Relaxed structures: MgSiAs2

Biaxial strain was applied to MgSiAs2 in the (110) plane. Positive strain is tensile. The atoms and the rest of the lattice relaxed, so that the only stress is the imposed one.

MgSiAs2 (I-42d), -1% biaxial strain in the (110) plane, relaxed in r2SCAN (VASP):
{"group": "Fdd2", "cell": {"a": 8.276, "b": 8.431, "c": 10.592}, "sites": [["As", "16b", 0.0174, 0.2686, 0.126], ["Mg", "8a", 0, 0, 0.2481], ["Si", "8a", 0, 0, 0.7499]]}

MgSiAs2 (I-42d), -1% biaxial strain in the (110) plane, relaxed in PBEsol (VASP):
{"group": "Fdd2", "cell": {"a": 8.311, "b": 8.475, "c": 10.51}, "sites": [["As", "16b", 0.0173, 0.2312, 0.8738], ["Mg", "8a", 0, 0, 0.2523], ["Si", "8a", 0, 0, 0.7501]]}

MgSiAs2 (I-42d), -1% biaxial strain in the (110) plane, relaxed in LDA (Quantum ESPRESSO):
{"group": "Fdd2", "cell": {"a": 8.225, "b": 8.387, "c": 10.466}, "sites": [["As", "16b", 0.0166, 0.232, 0.8739], ["Mg", "8a", 0, 0, 0.2522], ["Si", "8a", 0, 0, 0.7501]]}

MgSiAs2 (I-42d), -2% biaxial strain in the (110) plane, relaxed in r2SCAN (VASP):
{"group": "Fdd2", "cell": {"a": 8.193, "b": 8.507, "c": 10.485}, "sites": [["As", "16b", 0.0166, 0.2692, 0.1271], ["Mg", "8a", 0, 0, 0.246], ["Si", "8a", 0, 0, 0.7497]]}

MgSiAs2 (I-42d), -2% biaxial strain in the (110) plane, relaxed in PBEsol (VASP):
{"group": "Fdd2", "cell": {"a": 8.227, "b": 8.561, "c": 10.404}, "sites": [["As", "16b", 0.0164, 0.2694, 0.1275], ["Mg", "8a", 0, 0, 0.2451], ["Si", "8a", 0, 0, 0.7499]]}

MgSiAs2 (I-42d), -2% biaxial strain in the (110) plane, relaxed in LDA (Quantum ESPRESSO):
{"group": "Fdd2", "cell": {"a": 8.142, "b": 8.471, "c": 10.36}, "sites": [["As", "16b", 0.0157, 0.2313, 0.8726], ["Mg", "8a", 0, 0, 0.2547], ["Si", "8a", 0, 0, 0.7501]]}

MgSiAs2 (I-42d), -3% biaxial strain in the (110) plane, relaxed in r2SCAN (VASP):
{"group": "Fdd2", "cell": {"a": 8.109, "b": 8.589, "c": 10.378}, "sites": [["As", "16b", 0.0157, 0.2302, 0.8716], ["Mg", "8a", 0, 0, 0.2565], ["Si", "8a", 0, 0, 0.7504]]}

MgSiAs2 (I-42d), -3% biaxial strain in the (110) plane, relaxed in PBEsol (VASP):
{"group": "Fdd2", "cell": {"a": 8.143, "b": 8.652, "c": 10.298}, "sites": [["As", "16b", 0.0153, 0.2299, 0.8711], ["Mg", "8a", 0, 0, 0.2578], ["Si", "8a", 0, 0, 0.7501]]}

MgSiAs2 (I-42d), -3% biaxial strain in the (110) plane, relaxed in LDA (Quantum ESPRESSO):
{"group": "Fdd2", "cell": {"a": 8.059, "b": 8.56, "c": 10.254}, "sites": [["As", "16b", 0.0146, 0.2307, 0.8711], ["Mg", "8a", 0, 0, 0.2576], ["Si", "8a", 0, 0, 0.7502]]}

MgSiAs2 (I-42d), -3% biaxial strain in the (110) plane, other dimensions held, relaxed in r2SCAN (VASP):
{"group": "Fdd2", "cell": {"a": 8.109, "b": 8.36, "c": 10.378}, "sites": [["As", "16b", 0.0159, 0.2316, 0.8731], ["Mg", "8a", 0, 0, 0.2538], ["Si", "8a", 0, 0, 0.75]]}

MgSiAs2 (I-42d), -3% biaxial strain in the (110) plane, other dimensions held, relaxed in PBEsol (VASP):
{"group": "Fdd2", "cell": {"a": 8.143, "b": 8.395, "c": 10.298}, "sites": [["As", "16b", 0.0156, 0.2315, 0.8729], ["Mg", "8a", 0, 0, 0.2544], ["Si", "8a", 0, 0, 0.7497]]}

MgSiAs2 (I-42d), -3% biaxial strain in the (110) plane, other dimensions held, relaxed in LDA (Quantum ESPRESSO):
{"group": "Fdd2", "cell": {"a": 8.059, "b": 8.308, "c": 10.254}, "sites": [["As", "16b", 0.0149, 0.2323, 0.873], ["Mg", "8a", 0, 0, 0.2543], ["Si", "8a", 0, 0, 0.7498]]}
